Magnetic moments of MgGd2PtO6 (P21/c)

The starting structure is Materials Project mp-1212711.

Method
VASP relaxed the atoms and the lattice in PBE+U, with PBE PAW potentials (O, Mg, Gd, Pt), a 520 eV cutoff, Gaussian smearing of 0.05 eV, U = 6 eV on Gd f and 5×4×3 k-points along the computed cell's own vectors. The spins are collinear and spin–orbit coupling is left out, so no moment has an orbital part. An atom's moment is the part within a sphere round it, so the atoms' moments needn't add up to the cell's. In a test, a search of spin orders like the one below ended with antiparallel spins for three in four known antiferromagnets, and with parallel ones for seven in eight ferromagnets.

Computing times, on virtual CPUs of a shared Intel Xeon server
Method | k-points | Work | Runs | Total CPU time
PBE+U (VASP) | 5×4×3 | 1 cell of 20 atoms, relaxed | 4 | 7.4 h
A total includes any relaxation, mostly from another method's geometry, and further runs for band edges, spin states, other properties or references, whose cells and meshes can differ.

The PBE+U formation energy is against the pure elements, each relaxed by the same method. It includes the fitted corrections of Wang et al. (2021) that the Materials Project uses: −0.687 eV for each O. In a test on known compounds, such values lay typically 0.05 eV per atom from measured enthalpies, and over 0.18 in one case of ten. It doesn't show whether the crystal is stable against other compounds.

Results
Property | Method and value
Net spin moment of the 20-atom cell | PBE+U gives 28.00 μB
Formation energy | PBE+U gives −2.893 eV/atom
Volume | PBE+U gives 12.11 Å³ per atom

In PBE+U the state given has parallel spins, and a gap at the computed k-points. Its spins started with sizes of 7 μB on Gd. The crystal was first relaxed from a start with parallel spins, and two other patterns of signs were then tried at that geometry. The first state is the one given. The nearest other had antiparallel spins that cancel, and lay within 1 meV per atom of Gd of it, above or below. So small a difference leaves the true order open. The relaxation kept the symmetry of the atoms and their starting spins. Any distortions of under 0.02 Å were then averaged out.

Structure
The crystal is monoclinic (P21/c). Its 20-atom cell in POSCAR format:
MgGd2PtO6
1.0
5.4164 0 0.0042
0 5.7438 0
-5.3647 0 7.7826
O Mg Gd Pt
12 2 4 2
Direct
0.3608 0.0414 0.2476
0.6392 0.9586 0.7524
0.6392 0.5414 0.2524
0.3608 0.4586 0.7476
0.869 0.6999 0.0578
0.131 0.3001 0.9422
0.131 0.1999 0.4422
0.869 0.8001 0.5578
0.7505 0.1961 0.0564
0.2495 0.8039 0.9436
0.2495 0.6961 0.4436
0.7505 0.3039 0.5564
0.5 0 0.5
0.5 0.5 0
0.2305 0.4309 0.2506
0.7695 0.5691 0.7494
0.7695 0.9309 0.2494
0.2305 0.0691 0.7506
0 0 0
0 0.5 0.5

Spin moments in μB, in the same order of atoms:
PBE+U: −0.02 −0.02 −0.02 −0.02 −0.02 −0.02 −0.02 −0.02 −0.02 −0.02 −0.02 −0.02 0.00 0.00 6.84 6.84 6.84 6.84 0.00 0.00